Relaxed structures: Pb2GeSe3

In Pb2GeSe3, every Se atom was replaced by S or Te. Each began in the structure of Pb2GeSe3, and the atoms and the lattice relaxed within its symmetry.

Pb2GeSe3 (P3m1), unstable to distortion according to a learned potential, relaxed in PBEsol (VASP):
{"group": "P3m1", "cell": {"a": 4.169, "c": 20.691}, "sites": [["Ge", "1a", 0, 0, 0.0114], ["Ge", "1c", "2/3", "1/3", 0.1565], ["Pb", "1a", 0, 0, 0.4955], ["Pb", "1b", "1/3", "2/3", 0.3183], ["Pb", "1b", "1/3", "2/3", 0.8497], ["Pb", "1c", "2/3", "1/3", 0.6725], ["Se", "1a", 0, 0, 0.2274], ["Se", "1a", 0, 0, 0.76], ["Se", "1b", "1/3", "2/3", 0.0826], ["Se", "1b", "1/3", "2/3", 0.5828], ["Se", "1c", "2/3", "1/3", 0.4055], ["Se", "1c", "2/3", "1/3", 0.9379]]}

Pb2GeSe3 (P3m1), unstable to distortion according to a learned potential, relaxed in PBE (CP2K):
{"group": "P3m1", "cell": {"a": 4.265, "c": 21.212}, "sites": [["Ge", "1a", 0, 0, 0.0131], ["Ge", "1c", "2/3", "1/3", 0.1596], ["Pb", "1a", 0, 0, 0.4983], ["Pb", "1b", "1/3", "2/3", 0.3217], ["Pb", "1b", "1/3", "2/3", 0.8514], ["Pb", "1c", "2/3", "1/3", 0.6748], ["Se", "1a", 0, 0, 0.2262], ["Se", "1a", 0, 0, 0.7569], ["Se", "1b", "1/3", "2/3", 0.0798], ["Se", "1b", "1/3", "2/3", 0.5804], ["Se", "1c", "2/3", "1/3", 0.4038], ["Se", "1c", "2/3", "1/3", 0.9341]]}

Pb2GeS3 (P3m1), unstable to distortion according to a learned potential, relaxed in PBE (CP2K):
{"group": "P3m1", "cell": {"a": 4.118, "c": 20.376}, "sites": [["Ge", "1a", 0, 0, 0.0127], ["Ge", "1c", "2/3", "1/3", 0.1579], ["Pb", "1a", 0, 0, 0.4969], ["Pb", "1b", "1/3", "2/3", 0.3196], ["Pb", "1b", "1/3", "2/3", 0.8512], ["Pb", "1c", "2/3", "1/3", 0.674], ["S", "1a", 0, 0, 0.2261], ["S", "1a", 0, 0, 0.7587], ["S", "1b", "1/3", "2/3", 0.0809], ["S", "1b", "1/3", "2/3", 0.5815], ["S", "1c", "2/3", "1/3", 0.4043], ["S", "1c", "2/3", "1/3", 0.9363]]}

Pb2GeTe3 (P3m1), unstable to distortion according to a learned potential, relaxed in PBE (CP2K):
{"group": "P3m1", "cell": {"a": 4.508, "c": 22.77}, "sites": [["Ge", "1a", 0, 0, 0.0141], ["Ge", "1c", "2/3", "1/3", 0.1615], ["Pb", "1a", 0, 0, 0.5004], ["Pb", "1b", "1/3", "2/3", 0.3242], ["Pb", "1b", "1/3", "2/3", 0.8526], ["Pb", "1c", "2/3", "1/3", 0.6764], ["Te", "1a", 0, 0, 0.2249], ["Te", "1a", 0, 0, 0.7548], ["Te", "1b", "1/3", "2/3", 0.0779], ["Te", "1b", "1/3", "2/3", 0.5788], ["Te", "1c", "2/3", "1/3", 0.4026], ["Te", "1c", "2/3", "1/3", 0.9318]]}

Pb2GeS3 (P3m1), held on the lattice of Pb2GeSe3, relaxed in PBEsol (VASP):
{"group": "P3m1", "cell": {"a": 4.17, "c": 20.69}, "sites": [["Ge", "1a", 0, 0, 0.0166], ["Ge", "1c", "2/3", "1/3", 0.1625], ["Pb", "1a", 0, 0, 0.502], ["Pb", "1b", "1/3", "2/3", 0.3252], ["Pb", "1b", "1/3", "2/3", 0.8555], ["Pb", "1c", "2/3", "1/3", 0.6787], ["S", "1a", 0, 0, 0.2224], ["S", "1a", 0, 0, 0.7536], ["S", "1b", "1/3", "2/3", 0.0758], ["S", "1b", "1/3", "2/3", 0.577], ["S", "1c", "2/3", "1/3", 0.4002], ["S", "1c", "2/3", "1/3", 0.9305]]}

Pb2GeS3 (P3m1), held on the lattice of Pb2GeSe3, relaxed in PBE (CP2K):
{"group": "P3m1", "cell": {"a": 4.265, "c": 21.201}, "sites": [["Ge", "1a", 0, 0, 0.0178], ["Ge", "1c", "2/3", "1/3", 0.1647], ["Pb", "1a", 0, 0, 0.5035], ["Pb", "1b", "1/3", "2/3", 0.3271], ["Pb", "1b", "1/3", "2/3", 0.8564], ["Pb", "1c", "2/3", "1/3", 0.6799], ["S", "1a", 0, 0, 0.2218], ["S", "1a", 0, 0, 0.7518], ["S", "1b", "1/3", "2/3", 0.0742], ["S", "1b", "1/3", "2/3", 0.5755], ["S", "1c", "2/3", "1/3", 0.3992], ["S", "1c", "2/3", "1/3", 0.9282]]}
